Relaxed structures: Pd7ZnAs2Te2

One point defect at a time was put into Pd7ZnAs2Te2: Te-on-As antisite; Pd vacancy (6-fold site); Pd vacancy (10-fold site). The perfect cell has 24 atoms. Its lattice was held, and the atoms relaxed.

Pd7ZnAs2Te2 (I4/mmm), relaxed in r2SCAN:
{"group": "I4/mmm", "cell": {"a": 3.932, "c": 29.18}, "sites": [["As", "4e", 0, 0, 0.116], ["Pd", "2a", 0, 0, 0], ["Pd", "4e", 0, 0, 0.1992], ["Pd", "8g", 0, 0.5, 0.0666], ["Te", "4e", 0, 0, 0.2915], ["Zn", "2b", 0, 0, 0.5]]}

Pd7ZnAs2Te2 (I4/mmm), relaxed in PBEsol:
{"group": "I4/mmm", "cell": {"a": 3.892, "c": 29.079}, "sites": [["As", "4e", 0, 0, 0.1165], ["Pd", "2a", 0, 0, 0], ["Pd", "4e", 0, 0, 0.1993], ["Pd", "8g", 0, 0.5, 0.0666], ["Te", "4e", 0, 0, 0.2912], ["Zn", "2b", 0, 0, 0.5]]}

Pd7ZnAs2Te2 (I4/mmm), relaxed in r2SCAN+rVV10:
{"group": "I4/mmm", "cell": {"a": 3.913, "c": 29.029}, "sites": [["As", "4e", 0, 0, 0.1165], ["Pd", "2a", 0, 0, 0], ["Pd", "4e", 0, 0, 0.1997], ["Pd", "8g", 0, 0.5, 0.0666], ["Te", "4e", 0, 0, 0.2921], ["Zn", "2b", 0, 0, 0.5]]}

A neutral Te-on-As antisite in Pd7ZnAs2Te2 (I4/mmm), 24-atom cell, relaxed in r2SCAN:
24
Lattice="-3.9322 -3.9322 0 -3.9322 3.9322 0 -1.9661 1.9661 -14.5902" pbc="T T T"
Pd -5.899 -0.022 -12.727
Pd -7.887 1.965 -12.727
Pd -3.91 1.967 -12.727
Pd -5.898 3.954 -12.727
As -1.966 1.966 -11.248
Te -5.898 1.966 -11.079
Pd -1.966 1.966 -8.816
Te -3.932 0 -8.476
Pd -5.898 1.966 -8.491
Te -3.932 3.932 -8.468
Te -1.966 1.966 -6.12
Te -5.898 1.966 -5.872
Pd -3.932 0 -5.803
Pd -3.932 3.932 -5.793
As -3.932 0 -3.398
As -3.932 3.932 -3.386
Pd -3.933 -1.965 -1.963
Pd -5.897 -0.001 -1.963
Pd -1.968 0.001 -1.963
Pd -3.932 1.965 -1.963
Zn -5.898 1.966 -0.056
Zn -1.966 1.966 -0.057
Pd -3.932 0 -0.036
Pd -3.932 3.932 -0.042

A neutral Te-on-As antisite in Pd7ZnAs2Te2 (I4/mmm), 24-atom cell, relaxed in PBEsol:
24
Lattice="-3.8918 -3.8918 0 -3.8918 3.8918 0 -1.9459 1.9459 -14.5394" pbc="T T T"
Pd -5.838 -0.019 -12.674
Pd -7.803 1.945 -12.674
Pd -3.873 1.946 -12.674
Pd -5.837 3.911 -12.674
As -1.946 1.946 -11.189
Te -5.838 1.946 -11.022
Pd -1.946 1.946 -8.782
Pd -5.838 1.946 -8.463
Te -3.892 0 -8.445
Te -3.892 3.892 -8.438
Te -1.946 1.946 -6.108
Te -5.838 1.946 -5.853
Pd -3.892 0 -5.791
Pd -3.892 3.892 -5.783
As -3.892 0 -3.403
As -3.892 3.892 -3.394
Pd -3.892 -1.945 -1.96
Pd -5.837 -0.001 -1.96
Pd -1.947 0.001 -1.96
Pd -3.891 1.945 -1.96
Zn -5.838 1.946 -0.056
Zn -1.946 1.946 -0.057
Pd -3.892 0 -0.035
Pd -3.892 3.892 -0.039

A neutral Te-on-As antisite in Pd7ZnAs2Te2 (I4/mmm), 24-atom cell, relaxed in r2SCAN+rVV10:
24
Lattice="-3.9133 -3.9133 0 -3.9133 3.9133 0 -1.9567 1.9567 -14.5145" pbc="T T T"
Pd -5.871 -0.02 -12.658
Pd -7.847 1.956 -12.658
Pd -3.893 1.957 -12.658
Pd -5.869 3.933 -12.658
As -1.957 1.957 -11.18
Te -5.87 1.957 -11.005
Pd -1.957 1.957 -8.766
Te -3.913 0 -8.451
Pd -5.87 1.957 -8.43
Te -3.913 3.913 -8.442
Te -1.957 1.957 -6.078
Pd -3.913 0 -5.785
Te -5.87 1.957 -5.815
Pd -3.913 3.913 -5.775
As -3.913 0 -3.392
As -3.913 3.913 -3.381
Pd -3.914 -1.955 -1.955
Pd -5.869 -0.001 -1.955
Pd -1.958 0.001 -1.955
Pd -3.913 1.955 -1.955
Zn -5.87 1.957 -0.056
Zn -1.957 1.957 -0.057
Pd -3.913 0 -0.036
Pd -3.913 3.913 -0.041

A neutral Pd vacancy (6-fold site) in Pd7ZnAs2Te2 (I4/mmm), 24-atom cell, relaxed in r2SCAN:
23
Lattice="-3.9322 -3.9322 0 -3.9322 3.9322 0 -1.9661 1.9661 -14.5902" pbc="T T T"
Zn -3.932 0 -14.559
Pd -5.898 1.966 -14.568
Pd -1.966 1.966 -14.568
Zn -3.932 3.932 -14.556
Pd -5.897 0.012 -12.611
Pd -7.853 1.967 -12.611
Pd -3.944 1.965 -12.611
Pd -5.9 3.921 -12.611
As -1.966 1.966 -11.197
As -5.898 1.966 -11.11
Pd -1.966 1.966 -8.751
Te -3.932 0 -8.471
Te -3.932 3.932 -8.48
Te -5.898 1.966 -6.601
Te -1.966 1.966 -6.067
Pd -3.932 0 -5.814
Pd -3.932 3.932 -5.819
As -3.932 0 -3.378
As -3.932 3.932 -3.384
Pd -3.932 -1.966 -1.93
Pd -5.899 0 -1.93
Pd -1.966 0 -1.93
Pd -3.932 1.966 -1.93

A neutral Pd vacancy (6-fold site) in Pd7ZnAs2Te2 (I4/mmm), 24-atom cell, relaxed in PBEsol:
23
Lattice="-3.8918 -3.8918 0 -3.8918 3.8918 0 -1.9459 1.9459 -14.5394" pbc="T T T"
Zn -3.892 0 -14.504
Pd -5.838 1.946 -14.514
Pd -1.946 1.946 -14.508
Zn -3.892 3.892 -14.501
Pd -5.837 0.015 -12.558
Pd -7.769 1.947 -12.558
Pd -3.907 1.945 -12.558
Pd -5.839 3.877 -12.558
As -1.946 1.946 -11.143
As -5.838 1.946 -11.028
Pd -1.946 1.946 -8.724
Te -3.892 3.892 -8.456
Te -3.892 0 -8.449
Te -5.838 1.946 -6.631
Te -1.946 1.946 -6.063
Pd -3.892 0 -5.801
Pd -3.892 3.892 -5.805
As -3.892 0 -3.38
As -3.892 3.892 -3.385
Pd -3.892 -1.946 -1.921
Pd -5.838 0 -1.921
Pd -1.945 0 -1.921
Pd -3.892 1.946 -1.921

A neutral Pd vacancy (6-fold site) in Pd7ZnAs2Te2 (I4/mmm), 24-atom cell, relaxed in r2SCAN+rVV10:
23
Lattice="-3.9133 -3.9133 0 -3.9133 3.9133 0 -1.9567 1.9567 -14.5145" pbc="T T T"
Zn -3.913 0 -14.476
Pd -5.87 1.957 -14.49
Pd -1.957 1.957 -14.483
Zn -3.913 3.913 -14.473
Pd -5.869 0.017 -12.532
Pd -7.81 1.958 -12.532
Pd -3.93 1.956 -12.532
Pd -5.871 3.896 -12.532
As -1.957 1.957 -11.126
As -5.87 1.957 -10.997
Pd -1.957 1.957 -8.692
Te -3.913 0 -8.473
Te -3.913 3.913 -8.48
Te -5.87 1.957 -6.567
Te -1.957 1.957 -6.017
Pd -3.913 0 -5.808
Pd -3.913 3.913 -5.813
As -3.913 0 -3.378
As -3.913 3.913 -3.383
Pd -3.913 -1.957 -1.921
Pd -5.871 0 -1.921
Pd -1.956 0 -1.921
Pd -3.913 1.957 -1.921

A neutral Pd vacancy (10-fold site) in Pd7ZnAs2Te2 (I4/mmm), 24-atom cell, relaxed in r2SCAN:
23
Lattice="-3.9322 -3.9322 0 -3.9322 3.9322 0 -1.9661 1.9661 -14.5902" pbc="T T T"
Zn -7.858 3.932 -14.581
Zn -3.939 3.933 -14.581
Pd -5.899 -1.834 -14.522
Pd -5.898 1.834 -14.522
Pd -7.864 1.966 -12.654
Pd -3.932 1.966 -12.652
Pd -5.898 3.932 -12.715
As -1.966 1.912 -11.256
As -5.899 2.02 -11.256
Pd -5.892 -1.941 -8.819
Pd -5.905 1.941 -8.819
Te -3.899 0.007 -8.522
Te -3.965 3.926 -8.522
Te -5.88 -1.945 -6.103
Te -5.917 1.945 -6.103
Pd -3.912 0.029 -5.815
Pd -3.952 3.903 -5.815
As -3.931 0.03 -3.366
As -3.933 3.902 -3.366
Pd -3.932 -1.966 -1.967
Pd -5.898 0 -1.908
Pd -1.966 0 -1.905
Pd -3.932 1.966 -1.849

A neutral Pd vacancy (10-fold site) in Pd7ZnAs2Te2 (I4/mmm), 24-atom cell, relaxed in PBEsol:
23
Lattice="-3.8918 -3.8918 0 -3.8918 3.8918 0 -1.9459 1.9459 -14.5394" pbc="T T T"
Pd -5.838 -1.828 -14.475
Pd -5.838 1.828 -14.475
Zn -7.777 3.891 -14.527
Zn -3.899 3.892 -14.527
Pd -5.838 3.892 -12.661
Pd -7.784 1.946 -12.609
Pd -3.892 1.946 -12.608
As -1.946 1.911 -11.205
As -5.838 1.98 -11.205
Pd -5.832 -1.91 -8.788
Pd -5.844 1.91 -8.788
Te -3.851 0.006 -8.48
Te -3.932 3.886 -8.48
Te -5.819 -1.921 -6.095
Te -5.856 1.921 -6.095
Pd -3.868 0.026 -5.795
Pd -3.915 3.866 -5.795
As -3.891 0.028 -3.368
As -3.893 3.864 -3.368
Pd -3.892 -1.946 -1.955
Pd -5.838 0 -1.901
Pd -1.946 0 -1.898
Pd -3.892 1.946 -1.85

A neutral Pd vacancy (10-fold site) in Pd7ZnAs2Te2 (I4/mmm), 24-atom cell, relaxed in r2SCAN+rVV10:
23
Lattice="-3.9133 -3.9133 0 -3.9133 3.9133 0 -1.9567 1.9567 -14.5145" pbc="T T T"
Zn -7.819 3.913 -14.502
Zn -3.921 3.914 -14.502
Pd -5.87 -1.822 -14.445
Pd -5.87 1.822 -14.445
Pd -7.827 1.957 -12.587
Pd -3.913 1.957 -12.585
Pd -5.87 3.913 -12.642
As -1.956 1.92 -11.189
As -5.871 1.994 -11.189
Pd -5.862 -1.923 -8.763
Pd -5.878 1.923 -8.763
Te -3.875 0.008 -8.495
Te -3.952 3.906 -8.495
Te -5.85 -1.932 -6.055
Te -5.89 1.932 -6.055
Pd -3.889 0.03 -5.797
Pd -3.937 3.883 -5.797
As -3.912 0.031 -3.362
As -3.915 3.882 -3.362
Pd -3.913 -1.957 -1.961
Pd -5.87 0 -1.899
Pd -1.957 0 -1.895
Pd -3.913 1.957 -1.838
